Crystal record: Ir7Ge (Fm-3m)

Ir7Ge was built from Ni7Ge (Fm-3m) by replacing Ni by Ir.

The geometry is from r2SCAN (our DFT code, 500 eV cutoff) under symmetry constraints. Single-point runs followed with rVV10 (VASP). Values from PBEsol (Quantum ESPRESSO) and the machine-learned potential SevenNet-l3i5 follow a separate relaxation.

Computing times, on virtual CPUs of a shared AMD EPYC server
Method | k-points | One run
r2SCAN (our DFT code) | 9×9×9 | 43 s on 1 CPU
r2SCAN (VASP) | 9×9×9 | not given
PBEsol (Quantum ESPRESSO) | 9×9×9 | not given
rVV10 (VASP) | 9×9×9 | not given
LAK (VASP) | 9×9×9 | not given
SCAN+rVV10 (VASP) | 9×9×9 | not given
HSE06 (our DFT code) | 7×7×7 | 25 s on 8 CPUs
SevenNet-l3i5 | n/a | under 1 s on 1 CPU
One run is the wall time to compute the 8-atom cell from scratch, at fixed geometry with those k-points, plus any analysis of its bands, orbitals and charges, which differs between methods.

The density of states is a broadened average over interpolated bands, and can be 20% or more from the value at the Fermi level itself.

The crystal is cubic (Fm-3m). Its primitive cell in POSCAR format:
Ir7Ge
1.0
0 3.8463 3.8463
3.8463 0 3.8463
3.8463 3.8463 0
Ir Ge
7 1
Direct
0 0 0
0.5 0 0
0.5 0 0.5
0 0.5 0.5
0 0.5 0
0.5 0.5 0
0 0 0.5
0.5 0.5 0.5

Formation energy (eV/atom): r2SCAN gives 0.005, PBEsol gives −0.013, SevenNet-l3i5 gives −0.028
Volume per atom (Å³): r2SCAN gives 14.23, PBEsol gives 14.08, SevenNet-l3i5 gives 14.54
Bulk modulus (GPa): SevenNet-l3i5 gives 336
Density of states at E_F (states/eV per atom): r2SCAN gives 0.68, PBEsol gives 0.77, rVV10 gives 0.78

It has no band gap in r2SCAN, and the states at the Fermi level are mainly Ir d. It has none in HSE06 either.

At 0 K, SevenNet-l3i5 finds it unstable, with imaginary vibration at the zone centre (down to 31i cm⁻¹).